W2CrSi2C5 (P3m1)

This crystal was modelled from W2TiSi2C5 (P3m1; itself made from SiC by substitution) by replacing Ti by Hf, then replacing Hf by Cr.

Our DFT code relaxed the cell in r2SCAN, with our DFT code's soft PAW datasets, plane waves to 500 eV, Gaussian smearing of 0.1 eV. A copy was also relaxed with the hybrid HSE06 (our DFT code) and PBEsol (our DFT code).

Computing times, on virtual CPUs of a shared Intel Xeon server
Method | k-points | One run
r2SCAN (our DFT code) | 12×12×2 | 1.9 min on 2 CPUs
PBEsol (our DFT code) | 12×12×2 | 1.7 min on 1 CPU
rSCAN (VASP) | 12×12×2 | not given
HSE06 (our DFT code) | 11×11×2 | 3.9 min on 12 CPUs
HSE12 (our DFT code) | 11×11×2 | 3.5 min on 16 CPUs
PBEsol+DMFT (w2dynamics) | 14×14×4 | not given
One run is the wall time to compute the 10-atom cell from scratch, at fixed geometry with those k-points, plus any analysis of its bands, orbitals and charges, which differs between methods. DMFT's k-points and times are for primitive cells, which can have fewer atoms, and one run covers its bands and all the iterations of its loop.

r2SCAN tends to overstate a metal's moments. The formation energy's elemental references include diamond-cubic C. HSE06 tends to make a metal's bands too wide and its moments too large, so a GGA is often nearer to measurement. The density of states is a broadened average over interpolated bands, and can be 20% or more from the value at the Fermi level itself. Bulk W2CrSi2C5 was computed with parallel spins. At its relaxed geometry under PBEsol, the lower of two antiparallel starts ends within 15 meV per magnetic atom, so the true order is left open. That test may not hold for r2SCAN, which finds much larger moments.

Property | r2SCAN | HSE06 | PBEsol
Formation energy (eV/atom) | 0.252 | 0.402 | 0.323
Spin moment per atom (μB) | 0.17 | 0.21 | 0.11
Volume per atom (Å³) | 11.50 | 11.50 | 11.29
Density of states at E_F (states/eV per atom) | 0.31 | 0.27 | 0.42

It has no band gap in r2SCAN. It has none in HSE06 or HSE12 either. Dynamical mean-field theory (PBEsol+DMFT in w2dynamics; U = 4.5 eV and J = 0.7 eV on Cr d) describes the paramagnet at 600 K. Such results depend on U and J. The paramagnet is a metal whose quasiparticles are damped, so its mass enhancement is rough. It has a mass enhancement of 1.7 and unscreened d moments of up to 1.0 μB.

At 0 K, r2SCAN finds no imaginary vibration at the zone centre, though the machine-learned potential SevenNet-l3i5 finds it unstable against strain. In r2SCAN it is unstable against its elements.

Trigonal, P3m1 (No. 156), with a = 3.105 Å, c = 13.769 Å
C 1b (1/3, 2/3, 0.9610), 1a (0, 0, 0.3352), 1c (2/3, 1/3, 0.1446), 1b (1/3, 2/3, 0.5580), 1c (2/3, 1/3, 0.7406)
Si 1c (2/3, 1/3, 0.0061), 1c (2/3, 1/3, 0.5977)
Cr 1a (0, 0, 0.1954)
W 1b (1/3, 2/3, 0.4030), 1b (1/3, 2/3, 0.8085)